Zn4SnPbGe2As8 (C2)

This crystal was derived from Zn2SnGeAs4 (I-4) by replacing 50% of the Sn by Pb in an ordered pattern.

We optimised the atoms and lattice with plane-wave PBEsol in GPAW, keeping the symmetry. For comparison we relaxed it with the hybrid HSE06 (VASP) and the machine-learned potential PET-MAD-S 1.6+D3(BJ).

Computing times, on virtual CPUs of a shared Intel Xeon server
Method | k-points | One run
PBEsol (GPAW) | 4×4×3 | 7.7 min on 4 CPUs
r2SCAN (VASP) | 4×4×3 | not given
mTASK (VASP) | 4×4×3 | not given
sX-LDA (VASP) | 2×2×2 | not given
HSE06 (VASP) | 2×2×2 | not given
PET-MAD-S 1.6+D3(BJ) | n/a | under 1 s on 1 CPU
One run is the wall time to compute the 16-atom cell from scratch, at fixed geometry with those k-points, plus any analysis of its bands, orbitals and charges, which differs between methods. Semilocal runs correct the energies, forces and stresses of HSE06 (VASP) for a coarse k-mesh, and a single run's time leaves them out.

Spin-orbit coupling is left out of the properties listed below, though the crystal holds Pb. The HSE06 k-mesh is coarse, which can put its gap about 0.1 eV off.

data_Zn4SnPbGe2As8
_symmetry_space_group_name_H-M 'C2'
_symmetry_Int_Tables_number 5
_cell_length_a 8.16
_cell_length_b 11.537
_cell_length_c 8.164
_cell_angle_alpha 90
_cell_angle_beta 90.03
_cell_angle_gamma 90
loop_
_atom_site_label
_atom_site_fract_x
_atom_site_fract_y
_atom_site_fract_z
Zn1 0 0.9989 0
Zn2 0 0.5007 0.5
Zn3 0.2507 0.25 0.749
Ge1 0.2485 0.2501 0.252
As1 0.2301 0.1337 0.0008
As2 0.2635 0.1291 0.5001
As3 0.0007 0.3677 0.7303
As4 0.4989 0.3695 0.2372
Pb1 0 0.5007 0
Sn1 0 0.9997 0.5

Property | PBEsol | HSE06 | PET-MAD-S 1.6+D3(BJ)
Band gap (eV) | 0.00 | 0.62 | n/a
Formation energy (eV/atom) | −0.090 | −0.216 | −0.191
Volume per atom (Å³) | 24.02 | 24.22 | 23.80
Bulk modulus (GPa) | n/a | n/a | 63
Harmonic-mean electron mass (m_e) | n/a | 0.041 | n/a
Harmonic-mean hole mass (m_e) | n/a | 0.10 | n/a

It has no band gap in PBEsol.

At 0 K, PET-MAD-S 1.6+D3(BJ) finds no imaginary vibration at the zone centre.